Computed properties of Hf3NbCu4 (P4/mmm)

Hf3NbCu4 was modelled from Hf3TaMn4 (P4/mmm) by replacing Mn by Cu, then replacing Ta by Nb.

How was it computed?
The geometry is from PBEsol (VASP, 500 eV cutoff) under symmetry constraints. Single-point runs followed with HLE17 (VASP). Values from the machine-learned potential MACE-MPA-0 follow a separate relaxation.

Computing times, on virtual CPUs of a shared Intel Xeon server
Method | k-points | One run
PBEsol (VASP) | 11×11×3 | 3.7 min on 6 CPUs
HLE17 (VASP) | 11×11×3 | 9.8 min on 6 CPUs
r2SCAN (VASP) | 11×11×3 | 3.8 min on 16 CPUs
MACE-MPA-0 | n/a | under 1 s on 1 CPU
One run is the wall time to compute the 8-atom cell from scratch, at fixed geometry with those k-points, plus any analysis of its bands, orbitals and charges, which differs between methods.

A machine-learned potential finds that this structure, once disturbed, distorts and gains at least 17 meV per atom. HLE17 is the meta-GGA TPSS with its exchange raised by a quarter and its correlation halved, for band gaps. The spins were started parallel, and another order may lie lower.

What does the calculation predict?
Property | Method and value
Formation energy (eV/atom) | PBEsol gives −0.027, MACE-MPA-0 gives −0.031
Spin moment per atom (μB) | PBEsol gives 0.04, HLE17 gives 0.19
Volume per atom (Å³) | PBEsol gives 15.85, MACE-MPA-0 gives 16.43
Bulk modulus (GPa) | MACE-MPA-0 gives 126

It has no band gap in PBEsol, and the states at the Fermi level are mainly Hf d and Cu d. With 15×15×4 k-points in place of 11×11×3, PBEsol gives a spin moment per atom of 0.00 μB.

What is known of its stability?
At 0 K, MACE-MPA-0 finds it unstable, with imaginary vibration in a supercell of 32 atoms (down to 70i cm⁻¹).

Where are the atoms?
The crystal is tetragonal (P4/mmm). Its primitive cell in extended XYZ format, in Å:
8
Lattice="3.1827 0 0 0 3.1827 0 0 0 12.52" pbc="T T T"
Cu 1.591 1.591 1.605
Cu 1.591 1.591 10.915
Cu 1.591 1.591 4.788
Cu 1.591 1.591 7.732
Hf 0 0 0
Hf 0 0 3.225
Hf 0 0 9.295
Nb 0 0 6.26